Crystal record: CuNi4FeS8 (F-43m)

This crystal was modelled from CuCr4FeS8 (F-43m) by replacing Cr by Ni.

The geometry is from PBEsol (VASP, 500 eV cutoff) under symmetry constraints. Values from the machine-learned potential MACE-MPA-0 follow a separate relaxation.

Computing times, on virtual CPUs of a shared server
Method | k-points | One run
PBEsol (VASP) | 6×6×6 | 79 s on 4 CPUs
r2SCAN (VASP) | 6×6×6 | 8.1 min on 2 CPUs
MACE-MPA-0 | n/a | under 1 s on 1 CPU
One run is the wall time to compute the 14-atom cell from scratch, at fixed geometry with those k-points, plus any analysis of its bands, orbitals and charges, which differs between methods.

The density of states is a broadened average over interpolated bands, and can be 20% or more from the value at the Fermi level itself. The properties listed below are for a state with no moment on Fe or Ni. The formation energy's elemental references include the S8 molecule.

Property | PBEsol | MACE-MPA-0
Formation energy (eV/atom) | −0.434 | −0.333
Volume per atom (Å³) | 14.51 | 15.17
Bulk modulus (GPa) | n/a | 110
Density of states within 0.4 eV of E_F (states/eV per atom) | 0.58 | n/a

It has no band gap in PBEsol, and the states at the Fermi level are mainly Ni d and S p.

At 0 K, MACE-MPA-0 finds no imaginary vibration at the zone centre.

data_CuNi4FeS8
_symmetry_space_group_name_H-M 'F-43m'
_symmetry_Int_Tables_number 216
_cell_length_a 9.332
_cell_length_b 9.332
_cell_length_c 9.332
_cell_angle_alpha 90
_cell_angle_beta 90
_cell_angle_gamma 90
loop_
_atom_site_label
_atom_site_fract_x
_atom_site_fract_y
_atom_site_fract_z
S1 0.131 0.131 0.131
S2 0.114 0.114 0.614
Ni1 0.1257 0.1257 0.3743
Fe1 0 0 0
Cu1 0.25 0.25 0.75